Orthorhombic Co2PtNi from first principles

The starting structure is a calculated one from the Alexandria database (agm003627908).

We optimised the atoms and lattice with plane-wave PBEsol in VASP, keeping the symmetry. We then ran r2SCAN (VASP) on the result. For comparison we relaxed it with the machine-learned potential MACE-MPA-0.

Computing times, on virtual CPUs of a shared Intel Xeon server
Method | k-points | One run
PBEsol (VASP) | 11×11×6 | not given
r2SCAN (VASP) | 11×11×6 | not given
rMS-RPBEl (VASP) | 11×11×6 | not given
MACE-MPA-0 | n/a | under 1 s on 1 CPU
PBEsol+DMFT (w2dynamics) | 10×10×6 | 13 min on 16 CPUs
One run is the wall time to compute the 8-atom cell from scratch, at fixed geometry with those k-points, plus any analysis of its bands, orbitals and charges, which differs between methods. DMFT's k-points and times are for primitive cells, which can have fewer atoms, and one run covers its bands and all the iterations of its loop.

The density of states is a broadened average over interpolated bands, and can be 20% or more from the value at the Fermi level itself. Bulk Co2PtNi was computed with parallel spins. At its relaxed geometry under PBEsol, the lower of two antiparallel starts ends within 15 meV per magnetic atom, so the true order is left open. The k-mesh alone can make changes of about 3% in the density of states, so its trend here is hardly resolved.

The crystal is orthorhombic (Pmma). Its primitive cell in POSCAR format:
Co2PtNi
1.0
3.6272 0 0
0 3.5723 0
0 0 7.1939
Co Ni Pt
4 2 2
Direct
0.75 0 0.1119
0.25 0 0.8881
0.75 0.5 0.8873
0.25 0.5 0.1127
0.75 0 0.6376
0.25 0 0.3624
0.75 0.5 0.3627
0.25 0.5 0.6373

Property | PBEsol | MACE-MPA-0 | r2SCAN
Formation energy (eV/atom) | −0.053 | −0.069 | n/a
Spin moment per atom (μB) | 1.07 | n/a | 1.22
Volume per atom (Å³) | 11.65 | 12.27 | n/a
Bulk modulus (GPa) | n/a | 225 | n/a
Density of states at E_F (states/eV per atom) | 1.09 | n/a | 0.79

It has no band gap in PBEsol, and the states at the Fermi level are mainly Co d and Ni d. Dynamical mean-field theory (PBEsol+DMFT in w2dynamics; U = 7.3 eV and J = 0.88 eV on Co d; U = 8.5 eV and J = 0.93 eV on Ni d) describes the paramagnet at 600 K. Such results depend on U and J. The paramagnet is a Fermi liquid. It has a mass enhancement of 2.3 and unscreened d moments of up to 0.9 μB.

At 0 K, MACE-MPA-0 finds no imaginary vibration in a supercell of 32 atoms.